Relaxed structures: PbTe

In PbTe, one Pb atom in 16 was replaced by P, Ca or Rh. All runs used one cell of 32 atoms, in which the atoms and the lattice relaxed.

P substituting for Pb in PbTe (Fm-3m), 1 in 16, relaxed in r2SCAN:
{"group": "R3m", "cell": {"a": 18.323, "c": 11.527}, "sites": [["P", "3a", 0, 0, 0.0503], ["Pb", "9b", 0.0839, 0.1678, 0.6693], ["Pb", "9b", 0.1688, 0.3376, 0.3425], ["Pb", "9b", 0.1691, 0.0846, 0.3437], ["Pb", "18c", 0.0869, 0.4165, 0.6666], ["Te", "3a", 0, 0, 0.4953], ["Te", "9b", 0.0001, 0.5, 0.4947], ["Te", "9b", 0.0736, 0.1472, 0.1499], ["Te", "9b", 0.1677, 0.0838, 0.8224], ["Te", "18c", 0.0814, 0.4132, 0.1614]]}

P substituting for Pb in PbTe (Fm-3m), 1 in 16, relaxed in PBEsol:
{"group": "R3m", "cell": {"a": 18.125, "c": 11.192}, "sites": [["P", "3a", 0, 0, 0.0364], ["Pb", "9b", 0.0829, 0.1659, 0.665], ["Pb", "9b", 0.1699, 0.0849, 0.3366], ["Pb", "9b", 0.1704, 0.3408, 0.3474], ["Pb", "18c", 0.0848, 0.4177, 0.6627], ["Te", "3a", 0, 0, 0.496], ["Te", "9b", 0.0736, 0.1471, 0.1481], ["Te", "9b", 0.1609, 0.0805, 0.8343], ["Te", "9b", 0.1667, 0.3334, 0.8289], ["Te", "18c", 0.0833, 0.4144, 0.1653]]}

P substituting for Pb in PbTe (Fm-3m), 1 in 16, relaxed in r2SCAN+rVV10:
{"group": "R3m", "cell": {"a": 18.216, "c": 11.368}, "sites": [["P", "3a", 0, 0, 0.0458], ["Pb", "9b", 0.0835, 0.1669, 0.6678], ["Pb", "9b", 0.1686, 0.3373, 0.3414], ["Pb", "9b", 0.1695, 0.0847, 0.3407], ["Pb", "18c", 0.086, 0.417, 0.6651], ["Te", "3a", 0, 0, 0.4966], ["Te", "9b", 0.0005, 0.5002, 0.4971], ["Te", "9b", 0.0741, 0.1483, 0.1501], ["Te", "9b", 0.1666, 0.0833, 0.8261], ["Te", "18c", 0.0822, 0.4139, 0.1631]]}

P substituting for Pb in PbTe (Fm-3m), 1 in 16, relaxed in HSE06:
{"group": "R3m", "cell": {"a": 18.258, "c": 11.469}, "sites": [["P", "3a", 0, 0, 0.0495], ["Pb", "9b", 0.084, 0.1681, 0.6664], ["Pb", "9b", 0.1694, 0.3388, 0.344], ["Pb", "9b", 0.1696, 0.0848, 0.3421], ["Pb", "18c", 0.087, 0.4169, 0.664], ["Te", "3a", 0, 0, 0.4969], ["Te", "9b", 0.0727, 0.1454, 0.1502], ["Te", "9b", 0.1667, 0.3334, 0.8294], ["Te", "9b", 0.1671, 0.0835, 0.8247], ["Te", "18c", 0.0818, 0.4134, 0.1635]]}

Ca substituting for Pb in PbTe (Fm-3m), 1 in 16, relaxed in r2SCAN:
{"group": "Im-3m", "cell": {"a": 13.063}, "sites": [["Ca", "2a", 0, 0, 0], ["Pb", "6b", 0, 0, 0.5], ["Pb", "24h", 0, 0.2499, 0.2499], ["Te", "8c", 0.25, 0.25, 0.25], ["Te", "12d", 0, 0.25, 0.5], ["Te", "12e", 0, 0, 0.2474]]}

Ca substituting for Pb in PbTe (Fm-3m), 1 in 16, relaxed in PBEsol:
{"group": "Im-3m", "cell": {"a": 12.882}, "sites": [["Ca", "2a", 0, 0, 0], ["Pb", "6b", 0, 0, 0.5], ["Pb", "24h", 0, 0.2499, 0.2499], ["Te", "8c", 0.25, 0.25, 0.25], ["Te", "12d", 0, 0.25, 0.5], ["Te", "12e", 0, 0, 0.2477]]}

Ca substituting for Pb in PbTe (Fm-3m), 1 in 16, relaxed in r2SCAN+rVV10:
{"group": "Im-3m", "cell": {"a": 12.973}, "sites": [["Ca", "2a", 0, 0, 0], ["Pb", "6b", 0, 0, 0.5], ["Pb", "24h", 0, 0.2499, 0.2499], ["Te", "8c", 0.25, 0.25, 0.25], ["Te", "12d", 0, 0.25, 0.5], ["Te", "12e", 0, 0, 0.2474]]}

Ca substituting for Pb in PbTe (Fm-3m), 1 in 16, relaxed in HSE06:
{"group": "Im-3m", "cell": {"a": 13.015}, "sites": [["Ca", "2a", 0, 0, 0], ["Pb", "6b", 0, 0, 0.5], ["Pb", "24h", 0, 0.2499, 0.2499], ["Te", "8c", 0.25, 0.25, 0.25], ["Te", "12d", 0, 0.25, 0.5], ["Te", "12e", 0, 0, 0.2477]]}

Rh substituting for Pb in PbTe (Fm-3m), 1 in 16, spin-polarized, relaxed in r2SCAN:
{"group": "R3m", "cell": {"a": 18.335, "c": 11.26}, "sites": [["Pb", "9b", 0.0833, 0.1665, 0.6675], ["Pb", "9b", 0.1646, 0.0823, 0.3297], ["Pb", "9b", 0.1738, 0.3476, 0.3542], ["Pb", "18c", 0.0018, 0.2495, 0.0042], ["Rh", "3a", 0, 0, 0.9987], ["Te", "3a", 0, 0, 0.4986], ["Te", "9b", 0.0002, 0.5001, 0.499], ["Te", "9b", 0.07, 0.14, 0.1377], ["Te", "9b", 0.1508, 0.0754, 0.8466], ["Te", "18c", 0.0006, 0.2506, 0.4988]]}

Rh substituting for Pb in PbTe (Fm-3m), 1 in 16, spin-polarized, relaxed in PBEsol (doubtful):
{"group": "R3m", "cell": {"a": 18.084, "c": 11.084}, "sites": [["Pb", "9b", 0.0834, 0.1668, 0.6666], ["Pb", "9b", 0.1649, 0.0825, 0.3299], ["Pb", "9b", 0.1749, 0.3499, 0.3532], ["Pb", "18c", 0.0015, 0.2496, 0.0033], ["Rh", "3a", 0, 0, 0.9953], ["Te", "3a", 0, 0, 0.499], ["Te", "9b", 0, 0.5, 0.499], ["Te", "9b", 0.0693, 0.1387, 0.1365], ["Te", "9b", 0.1469, 0.0734, 0.8514], ["Te", "18c", 0.0001, 0.25, 0.4993]]}

Rh substituting for Pb in PbTe (Fm-3m), 1 in 16, spin-polarized, relaxed in r2SCAN+rVV10:
{"group": "R3m", "cell": {"a": 18.207, "c": 11.171}, "sites": [["Pb", "9b", 0.0832, 0.1665, 0.6674], ["Pb", "9b", 0.1649, 0.0824, 0.33], ["Pb", "9b", 0.1733, 0.3466, 0.3513], ["Pb", "18c", 0.0015, 0.2494, 0.0036], ["Rh", "3a", 0, 0, 0.9986], ["Te", "3a", 0, 0, 0.4991], ["Te", "9b", 0.0002, 0.5001, 0.4993], ["Te", "9b", 0.0705, 0.1411, 0.1393], ["Te", "9b", 0.1503, 0.0752, 0.8477], ["Te", "18c", 0.0004, 0.2504, 0.4993]]}
